Orthorhombic LaTh3Zn2 from first principles

This crystal was modelled from Th2Zn (I4/mcm) by replacing 25% of the Th by La in an ordered pattern.

How was it computed?
The DFT code relaxed the cell in r2SCAN, with the DFT code's soft PAW datasets, plane waves to 500 eV, Gaussian smearing of 0.1 eV. A copy was also relaxed with PBEsol and the machine-learned potential PET-MAD-S 1.6.

Computing times, on virtual CPUs of a shared Intel Xeon (Granite Rapids) server
Method | k-points | One run
r2SCAN | 7×7×7 | 3 min on 2 CPUs
PBEsol | 7×7×7 | 2.2 min on 1 CPU
PET-MAD-S 1.6 | n/a | under 1 s on 1 CPU
One run is the wall time to compute the 6-atom cell from scratch, at fixed geometry with those k-points, plus any analysis of its bands, orbitals and charges, which differs between methods.

The density of states is a broadened average over interpolated bands, and can be 20% or more from the value at the Fermi level itself.

Where are the atoms?
The crystal is orthorhombic (Fmm2). Its primitive cell in extended XYZ format, in Å:
6
Lattice="-3.8552 3.8552 2.7317 3.8552 -3.8552 2.7317 3.8769 3.8769 -2.7317" pbc="T T T"
Zn 0.01 0.01 4.098
Zn 0.01 0.01 1.366
La 1.217 5.072 0
Th 2.632 1.223 0
Th 2.663 -1.193 2.732
Th 1.223 2.632 2.732

What does the calculation predict?
Property | r2SCAN | PBEsol | PET-MAD-S 1.6
Formation energy (eV/atom) | −0.150 | −0.120 | −0.216
Volume per atom (Å³) | 27.22 | 25.91 | 27.22
Bulk modulus (GPa) | n/a | 67 | 55
Density of states within 0.4 eV of E_F (states/eV per atom) | 1.11 | 1.17 | n/a
Shear modulus (GPa) | n/a | 28 | 19
Debye temperature from elasticity (K) | n/a | 185 | 155

It has no band gap in r2SCAN.

What is known of its stability?
At 0 K, r2SCAN finds no imaginary vibration at the zone centre. Its r2SCAN energy of mixing from Th2Zn and La2Zn in the I4/mcm structure is +29 meV/atom.